Relaxed structures: MgCdSe2

Superlattices of MgCdSe2 and HgCdSe2 were built with (001) interfaces. Each has n planes of Mg and then n of Hg, and n was varied. Each stands free: its atoms and lattice relaxed, so the two kinds of layer share one in-plane lattice. The two pure crystals are given unstrained, in the same structure.

MgCdSe2 (I-42d), relaxed in rSCAN (VASP):
{"group": "I-42d", "cell": {"a": 6.029, "c": 12.087}, "sites": [["Cd", "4a", 0, 0, 0], ["Mg", "4b", 0, 0, 0.5], ["Se", "8d", 0.2367, 0.75, 0.625]]}

MgCdSe2 (I-42d), relaxed in BLYP (SIESTA):
{"group": "I-42d", "cell": {"a": 6.167, "c": 12.35}, "sites": [["Cd", "4a", 0, 0, 0], ["Mg", "4b", 0, 0, 0.5], ["Se", "8d", 0.237, 0.75, 0.625]]}

MgHgCd2Se4 (I-4), 1 + 1 superlattice, relaxed in PBEsol (Quantum ESPRESSO):
{"group": "I-4", "cell": {"a": 6.067, "c": 12.105}, "sites": [["Cd", "2a", 0, 0, 0], ["Cd", "2d", 0, 0.5, 0.75], ["Hg", "2c", 0, 0.5, 0.25], ["Mg", "2b", 0, 0, 0.5], ["Se", "8g", 0.2438, 0.2471, 0.6221]]}

MgHgCd2Se4 (I-4), 1 + 1 superlattice, relaxed in r2SCAN (VASP):
{"group": "I-4", "cell": {"a": 6.105, "c": 12.178}, "sites": [["Cd", "2a", 0, 0, 0], ["Cd", "2d", 0, 0.5, 0.75], ["Hg", "2c", 0, 0.5, 0.25], ["Mg", "2b", 0, 0, 0.5], ["Se", "8g", 0.2419, 0.2456, 0.6212]]}

MgHgCd2Se4 (I-4), 1 + 1 superlattice, relaxed in rSCAN (VASP):
{"group": "I-4", "cell": {"a": 6.105, "c": 12.179}, "sites": [["Cd", "2a", 0, 0, 0], ["Cd", "2d", 0, 0.5, 0.75], ["Hg", "2c", 0, 0.5, 0.25], ["Mg", "2b", 0, 0, 0.5], ["Se", "8g", 0.2418, 0.2458, 0.6212]]}

MgHgCd2Se4 (I-4), 1 + 1 superlattice, relaxed in BLYP (SIESTA):
{"group": "I-4", "cell": {"a": 6.242, "c": 12.427}, "sites": [["Cd", "2a", 0, 0, 0], ["Cd", "2d", 0, 0.5, 0.75], ["Hg", "2c", 0, 0.5, 0.25], ["Mg", "2b", 0, 0, 0.5], ["Se", "8g", 0.2425, 0.2457, 0.6216]]}

MgHgCd2Se4 (P2221), 2 + 2 superlattice, relaxed in PBEsol (Quantum ESPRESSO):
{"group": "P222_1", "cell": {"a": 6.046, "b": 12.123, "c": 6.082}, "sites": [["Cd", "2c", 0, 0.1221, 0.25], ["Cd", "2d", 0.5, 0.3731, 0.25], ["Hg", "2c", 0, 0.3717, 0.75], ["Mg", "2d", 0.5, 0.123, 0.75], ["Se", "2a", 0.2599, 0, 0.5], ["Se", "2b", 0.2515, 0.5, 0.5], ["Se", "4e", 0.256, 0.2446, 0.998]]}

MgHgCd2Se4 (P2221), 2 + 2 superlattice, relaxed in r2SCAN (VASP):
{"group": "P222_1", "cell": {"a": 6.086, "b": 12.202, "c": 6.115}, "sites": [["Cd", "2c", 0, 0.1217, 0.25], ["Cd", "2d", 0.5, 0.3721, 0.25], ["Hg", "2c", 0, 0.3713, 0.75], ["Mg", "2d", 0.5, 0.122, 0.75], ["Se", "2a", 0.2626, 0, 0.5], ["Se", "2b", 0.2521, 0.5, 0.5], ["Se", "4e", 0.2576, 0.2431, 0.9961]]}

MgHgCd2Se4 (P2221), 2 + 2 superlattice, relaxed in rSCAN (VASP):
{"group": "P222_1", "cell": {"a": 6.087, "b": 12.202, "c": 6.115}, "sites": [["Cd", "2c", 0, 0.1216, 0.25], ["Cd", "2d", 0.5, 0.372, 0.25], ["Hg", "2c", 0, 0.3713, 0.75], ["Mg", "2d", 0.5, 0.122, 0.75], ["Se", "2a", 0.2626, 0, 0.5], ["Se", "2b", 0.2524, 0.5, 0.5], ["Se", "4e", 0.2577, 0.243, 0.9962]]}

MgHgCd2Se4 (P2221), 2 + 2 superlattice, relaxed in BLYP (SIESTA):
{"group": "P222_1", "cell": {"a": 6.217, "b": 12.462, "c": 6.255}, "sites": [["Cd", "2c", 0, 0.1206, 0.25], ["Cd", "2d", 0.5, 0.3736, 0.25], ["Hg", "2c", 0, 0.3695, 0.75], ["Mg", "2d", 0.5, 0.1233, 0.75], ["Se", "2a", 0.2631, 0, 0.5], ["Se", "2b", 0.2494, 0.5, 0.5], ["Se", "4e", 0.2573, 0.2435, 0.9977]]}

HgCdSe2 (I-42d), relaxed in HSE06 (VASP):
{"group": "I-42d", "cell": {"a": 6.16, "c": 12.356}, "sites": [["Cd", "4a", 0, 0, 0], ["Hg", "4b", 0, 0, 0.5], ["Se", "8d", 0.2481, 0.75, 0.125]]}

HgCdSe2 (I-42d), relaxed in rSCAN (VASP):
{"group": "I-42d", "cell": {"a": 6.163, "c": 12.35}, "sites": [["Cd", "4a", 0, 0, 0], ["Hg", "4b", 0, 0, 0.5], ["Se", "8d", 0.2465, 0.75, 0.125]]}

HgCdSe2 (I-42d), relaxed in BLYP (SIESTA):
{"group": "I-42d", "cell": {"a": 6.294, "c": 12.626}, "sites": [["Cd", "4a", 0, 0, 0], ["Hg", "4b", 0, 0, 0.5], ["Se", "8d", 0.2477, 0.75, 0.125]]}
